Relaxed structures: Ga3AlO6

In Ga3AlO6, every Al atom was replaced by Sc or In. Each began in the structure of Ga3AlO6, and the atoms and the lattice relaxed within its symmetry.

Ga3AlO6 (R3), relaxed in PBE:
{"group": "R3", "cell": {"a": 4.996, "c": 13.493}, "sites": [["Al", "3a", 0, 0, 0.3503], ["Ga", "3a", 0, 0, 0.1406], ["Ga", "3a", 0, 0, 0.645], ["Ga", "3a", 0, 0, 0.8557], ["O", "9b", 0.0307, 0.3494, 0.4165], ["O", "9b", 0.0375, 0.6709, 0.9196]]}

Ga3ScO6 (R3), held on the lattice of Ga3AlO6, relaxed in PBE:
{"group": "R3", "cell": {"a": 4.996, "c": 13.493}, "sites": [["Ga", "3a", 0, 0, 0.1473], ["Ga", "3a", 0, 0, 0.6433], ["Ga", "3a", 0, 0, 0.8542], ["O", "9b", 0.0029, 0.6925, 0.2479], ["O", "9b", 0.0204, 0.306, 0.7505], ["Sc", "3a", 0, 0, 0.36]]}

Ga3ScO6 (R3), held on the lattice of Ga3AlO6, relaxed in r2SCAN:
{"group": "R3", "cell": {"a": 4.929, "c": 13.324}, "sites": [["Ga", "3a", 0, 0, 0.1483], ["Ga", "3a", 0, 0, 0.6441], ["Ga", "3a", 0, 0, 0.8541], ["O", "9b", 0.0041, 0.692, 0.2474], ["O", "9b", 0.0239, 0.3069, 0.7503], ["Sc", "3a", 0, 0, 0.3606]]}
